Relaxed structures: Mg2SSe

A uniaxial stress strained Mg2SSe along [110]. Positive strain is tensile. Indices refer to the conventional cell of the ordered crystal (P-4m2). On the cubic axes of the simpler crystal in which S and Se aren't told apart, [110] is of the type <100>. The atoms and the rest of the lattice relaxed, so that the only stress is the imposed one.

Mg2SSe (P-4m2), -1% uniaxial strain along [110], relaxed in PBEsol (VASP):
{"group": "C222", "cell": {"a": 5.737, "b": 5.819, "c": 5.808}, "sites": [["Mg", "4k", 0.25, 0.25, 0.2631], ["S", "2d", 0, 0, 0.5], ["Se", "2b", 0, 0.5, 0]]}

Mg2SSe (P-4m2), -0.5% uniaxial strain along [110], relaxed in PBEsol (VASP):
{"group": "C222", "cell": {"a": 5.766, "b": 5.807, "c": 5.795}, "sites": [["Mg", "4k", 0.25, 0.25, 0.2632], ["S", "2d", 0, 0, 0.5], ["Se", "2b", 0, 0.5, 0]]}

Mg2SSe (P-4m2), +0.5% uniaxial strain along [110], relaxed in PBEsol (VASP):
{"group": "C222", "cell": {"a": 5.784, "b": 5.824, "c": 5.77}, "sites": [["Mg", "4k", 0.25, 0.25, 0.7367], ["S", "2d", 0, 0, 0.5], ["Se", "2b", 0, 0.5, 0]]}

Mg2SSe (P-4m2), +1% uniaxial strain along [110], relaxed in PBEsol (VASP):
{"group": "C222", "cell": {"a": 5.772, "b": 5.853, "c": 5.757}, "sites": [["Mg", "4k", 0.25, 0.25, 0.7366], ["S", "2d", 0, 0, 0.5], ["Se", "2b", 0, 0.5, 0]]}

Mg2SSe (P-4m2), +1% uniaxial strain along [110], other dimensions held, relaxed in PBEsol (VASP):
{"group": "C222", "cell": {"a": 5.795, "b": 5.853, "c": 5.782}, "sites": [["Mg", "4k", 0.25, 0.25, 0.7367], ["S", "2d", 0, 0, 0.5], ["Se", "2b", 0, 0.5, 0]]}
